Relaxed structures: AlB2P2Sb

Films of AlB2P2Sb with (11-20) faces were cut to different thicknesses. Each has the bulk's composition, and bare surfaces. Indices refer to the conventional cell of the ordered crystal (P3m1). The in-plane lattice was held at the bulk's, and all atoms relaxed.

The (11-20) surface of AlB2P2Sb (P3m1), 3.6 Å film, relaxed in PBE (VASP):
12
Lattice="9.0101 0 0 0 6.2665 0 0 0 14.809" pbc="T T F"
P 7.897 1.211 6.119
Sb 5.228 5.263 6.273
P 2.275 3.412 6.921
B 6.225 0.906 6.974
B 3.152 5.084 7.193
Al 0.001 2.924 7.282
Al 0.001 6.057 7.527
B 3.152 1.95 7.616
B 6.225 4.039 7.835
P 2.275 0.279 7.888
Sb 5.228 2.13 8.536
P 7.897 4.344 8.69

The (11-20) surface of AlB2P2Sb (P3m1), 5.4 Å film, relaxed in PBE (VASP):
18
Lattice="9.0101 0 0 0 6.2665 0 0 0 16.6179" pbc="T T F"
P 8.073 0.976 6.095
Sb 5.105 5.291 6.477
P 2.488 3.279 6.634
B 6.352 0.911 6.797
Al 0.185 2.943 6.776
B 2.992 5.011 7.431
Al 8.75 0.21 8.309
P 2.14 0.269 8.309
B 2.808 2.161 8.309
Sb 5.208 2.153 8.309
B 6.06 4.265 8.309
P 7.989 4.251 8.309
B 2.992 5.011 9.187
B 6.352 0.911 9.821
Al 0.185 2.943 9.842
P 2.488 3.279 9.984
Sb 5.105 5.291 10.141
P 8.073 0.976 10.523

The (11-20) surface of AlB2P2Sb (P3m1), 7.2 Å film, relaxed in PBE (VASP):
24
Lattice="9.0101 0 0 0 6.2665 0 0 0 18.4269" pbc="T T F"
P 8.019 0.988 6.054
Sb 5.212 5.19 6.242
B 6.248 0.876 6.758
P 2.433 3.254 6.788
Al 0.102 2.911 6.856
B 3.107 5.075 7.174
Al 8.89 0.139 8.128
B 6.05 4.252 8.245
Sb 5.258 2.141 8.308
P 7.983 4.275 8.317
P 2.314 0.111 8.356
B 2.949 2.12 8.389
B 2.949 5.253 10.038
P 7.983 1.142 10.11
P 2.314 3.245 10.071
Sb 5.258 5.275 10.119
B 6.05 1.118 10.182
Al 8.89 3.272 10.299
B 3.107 1.942 11.253
P 2.433 0.121 11.639
Al 0.102 6.044 11.571
B 6.248 4.009 11.669
Sb 5.212 2.056 12.185
P 8.019 4.121 12.373
